Crystal record: CsTlAg2Br3Cl (P1)

CsTlAg2Br3Cl was built from CsTlCu2Cl4 (I222) by replacing 75% of the Cl by Br in an ordered pattern, then replacing Cu by Ag.

How was it computed?
r2SCAN: meta-GGA DFT (our DFT code), gave the structure
HSE06: hybrid DFT (our DFT code), relaxed for itself
PBEsol: plane-wave DFT (our DFT code), relaxed for itself

Computing times, on virtual CPUs of a shared AMD EPYC server
Method | k-points | One run
r2SCAN (our DFT code) | 4×5×5 | 2.9 min on 1 CPU
PBEsol (our DFT code) | 4×5×5 | 89 s on 1 CPU
r2SCAN+SOC (our DFT code) | 4×5×5 | 2.8 min on 2 CPUs
HSE06 (our DFT code) | 3×3×3 | 77 s on 2 CPUs
One run is the wall time to compute the 8-atom cell from scratch, at fixed geometry with those k-points, plus any analysis of its bands, orbitals and charges, which differs between methods. Semilocal runs correct the energies, forces and stresses of HSE06 (our DFT code) for a coarse k-mesh, and a single run's time leaves them out.

Spin-orbit coupling is left out of the properties listed below, though the crystal holds Tl. The formation energy's elemental references include the Br2 molecule.

Where are the atoms?
The crystal is triclinic (P1). Its primitive cell in POSCAR format:
CsTlAg2Br3Cl
1.0
1.9101 -6.7968 -0.05
2.7103 2.9012 6.1009
-6.777 0.0814 0.0164
Cl Br Ag Cs Tl
1 3 2 1 1
Direct
0.1125 0.0239 0.5331
0.4895 0.5555 0.4786
0.9295 0.4538 0.9474
0.5034 0.9751 0.0811
0.6838 0.1931 0.5196
0.3254 0.8211 0.4942
0.9929 0.9975 0.9948
0.4629 0.4799 0.9513

What is known of its stability?
At 0 K, r2SCAN finds no imaginary vibration at the zone centre, though PBEsol finds a vibration that is very soft or unstable.

What does the calculation predict?
Property | r2SCAN | HSE06 | PBEsol
Band gap (eV) | 2.70 | 3.87 | 2.32
Formation energy (eV/atom) | −1.073 | −1.019 | −0.897
Volume per atom (Å³) | 34.93 | 37.70 | 33.41
Bulk modulus (GPa) | n/a | n/a | 11
Harmonic-mean electron mass (m_e) | 1.448 | n/a | n/a

In r2SCAN the gap is indirect; the valence edge is mainly Ag d and Br p. SOGGA in the program VASP disagrees on the harmonic-mean electron mass, giving 1.977 m_e.